Relaxed structures: Eu2Sn2O7

In Eu2Sn2O7, one O atom in 28 (next to 4 Eu) was replaced by N or S. All runs used one cell of 44 atoms, in which the atoms and the lattice relaxed.

N substituting for O (next to 4 Eu) in Eu2Sn2O7 (Fd-3m), 1 in 28, spin-polarized, relaxed in PBEsol:
{"group": "P-4m2", "cell": {"a": 7.416, "c": 10.488}, "sites": [["Eu", "4j", 0, 0.2502, 0.8752], ["Eu", "4k", 0.2504, 0.5, 0.6251], ["N", "1a", 0, 0, 0], ["O", "1c", 0.5, 0.5, 0.5], ["O", "2e", 0, 0, 0.2888], ["O", "2f", 0.5, 0.5, 0.2114], ["O", "2g", 0, 0.5, 0.0391], ["O", "2g", 0, 0.5, 0.4618], ["O", "2g", 0, 0.5, 0.7514], ["O", "4h", 0.2888, 0.2888, 0], ["O", "4i", 0.2114, 0.2114, 0.5], ["O", "8l", 0.2117, 0.2889, 0.2504], ["Sn", "4j", 0, 0.2501, 0.375], ["Sn", "4k", 0.2498, 0.5, 0.1251]]}

S substituting for O (next to 4 Eu) in Eu2Sn2O7 (Fd-3m), 1 in 28, spin-polarized, relaxed in PBEsol:
{"group": "P-4m2", "cell": {"a": 7.478, "c": 10.579}, "sites": [["Eu", "4j", 0, 0.2676, 0.8613], ["Eu", "4k", 0.254, 0.5, 0.6209], ["O", "1c", 0.5, 0.5, 0.5], ["O", "2e", 0, 0, 0.2937], ["O", "2f", 0.5, 0.5, 0.2129], ["O", "2g", 0, 0.5, 0.0352], ["O", "2g", 0, 0.5, 0.4584], ["O", "2g", 0, 0.5, 0.7365], ["O", "4h", 0.2921, 0.2921, 0], ["O", "4i", 0.2118, 0.2118, 0.5], ["O", "8l", 0.212, 0.2893, 0.2507], ["S", "1a", 0, 0, 0], ["Sn", "4j", 0, 0.2505, 0.3751], ["Sn", "4k", 0.2503, 0.5, 0.1244]]}
